Computed properties of TaB2 (Pmmn)

This crystal was derived from WB2 (Pmmn) by replacing W by Ta.

We optimised the atoms and lattice with plane-wave r2SCAN in our DFT code, keeping the symmetry. For comparison we relaxed it with the hybrid HSE06 (our DFT code).

Computing times, on virtual CPUs of a shared AMD EPYC server
Method | k-points | One run
r2SCAN (our DFT code) | 12×8×9 | 40 s on 1 CPU
r2SCAN+SOC (our DFT code) | 12×8×9 | 92 s on 1 CPU
HSE06 (our DFT code) | 10×7×7 | 51 s on 2 CPUs
RPA@r2SCAN (VASP) | n/a | not given
One run is the wall time to compute the 6-atom cell from scratch, at fixed geometry with those k-points, plus any analysis of its bands, orbitals and charges, which differs between methods. The RPA's time for a cell covers about twenty starts of its program, on the primitive cell and several k-meshes, which count as one run.

The plasma energy is the unscreened one, from the bands' slopes on the Fermi surface, which was sampled on a fine grid of its own, and not on the k-mesh. It is not the plasmon's energy, which is shifted by transitions between bands. Among metals that have been measured, Drude fits to optical data mostly come within 10% of such values for simple and noble metals. They are up to about 40% lower for transition metals and their compounds, and lower still for strongly correlated ones. The mean over directions is a root mean square. Spin-orbit coupling can matter with Ta: in tests on metals with 5d elements, it lowered the plasma energy by 5% typically and 17% at most. The resistivity is only the part that phonons cause in a perfect, ordered crystal, by the Boltzmann equation with harmonic phonons and no thermal expansion. In tests, half of 74 compounds measured 1.1 to 2 times r2SCAN's value, or 1.2 to 2.1 times PBEsol's, in part from their defects. A quarter measured more, carbides often several times as much, and a few about a third less than was computed. Spin-orbit coupling is left out, and can matter with Ta: in tests with Ta, W, Re, Ir and Pt, leaving it out put the resistivity 4 to 36% low. The mean over directions is the inverse of the mean conductivity, and is near a polycrystal's value. HSE06 tends to make a metal's bands too wide and its moments too large, so a GGA is often nearer to measurement.

{"space_group": "Pmmn (No. 59, origin choice 1)", "abc_angstrom": [3.002, 4.821, 4.336], "angles": [90, 90, 90], "sites": [["B", "4e", 0, 0.1897, 0.3905], ["Ta", "2a", 0, 0, 0.8784]]}

At 0 K, r2SCAN finds no imaginary vibration in a supercell of 216 atoms. The RPA's numerical error is about 5 meV per atom in a crystal with a clear gap and 15 in one without, or at times three times that, so it doesn't resolve smaller differences. In RPA@r2SCAN (VASP), at the r2SCAN geometry, this crystal's formation energy from the elements is −0.315 eV/atom.

Method | Formation energy (eV/atom) | Volume per atom (Å³) | Resistivity from phonons at 300 K (mean over directions), in μΩ cm | Drude plasma energy (mean over directions), in eV
r2SCAN | −0.328 | 10.46 | 32.4 | 4.72
HSE06 | −0.348 | 10.41 | n/a | n/a

It has no band gap in r2SCAN, and the states at the Fermi level are mainly Ta d and B p. It has none in HSE06 either.

A sample of this composition has been made, with a cell that fits P6/mmm (Gasparov et al., 2001).